Cubic Cu6BiAsS8 from first principles

This crystal was modelled from Cu3AsS4 (P-43m) by replacing 50% of the As by Bi in an ordered pattern.

r2SCAN: meta-GGA DFT (VASP), gave the structure
HSE06: hybrid DFT (VASP), at the r2SCAN geometry
PBEsol: plane-wave DFT (GPAW), relaxed for itself
PET-MAD-S 1.6: machine-learned potential, relaxed for itself

Computing times, on virtual CPUs of a shared AMD EPYC server
Method | k-points | One run
r2SCAN (VASP) | 6×6×6 | not given
r2SCAN (GPAW) | 6×6×6 | 6.3 min on 8 CPUs
PBEsol (GPAW) | 6×6×6 | 2.3 min on 8 CPUs
SCAN (VASP) | 6×6×6 | not given
HSE06 (VASP) | 6×6×6 | not given
PET-MAD-S 1.6 | n/a | under 1 s on 1 CPU
One run is the wall time to compute the 16-atom cell from scratch, at fixed geometry with those k-points, plus any analysis of its bands, orbitals and charges, which differs between methods. HSE06 (VASP) takes its exact exchange from every second k-point along each axis.

The formation energy's elemental references include the S8 molecule. HSE06 tends to make a metal's bands too wide and its moments too large, so a GGA is often nearer to measurement. The density of states is a broadened average over interpolated bands, and can be 20% or more from the value at the Fermi level itself.

The crystal is cubic, F-43m (No. 216), with a = 10.722 Å. Its sites are S 16e (0.1372, 0.1372, 0.8628), 16e (0.1276, 0.1276, 0.3724); Cu 24g (0.0014, 1/4, 1/4); Bi 4a (0, 0, 0); As 4b (0, 0, 1/2).

Property | r2SCAN | HSE06 | PBEsol | PET-MAD-S 1.6
Formation energy (eV/atom) | −0.273 | n/a | −0.228 | −0.280
Volume per atom (Å³) | 19.26 | n/a | 18.97 | 19.28
Bulk modulus (GPa) | n/a | n/a | n/a | 76
Density of states within 0.4 eV of E_F (states/eV per atom) | 0.47 | 0.21 | 0.50 | n/a

It has no band gap in r2SCAN, and the states at the Fermi level are mainly Cu d and S p. It has none in HSE06 either.

At 0 K, PET-MAD-S 1.6 finds no imaginary vibration at the zone centre. Its r2SCAN energy of mixing from Cu3AsS4 and Cu3BiS4 in the P-43m structure is +16 meV/atom.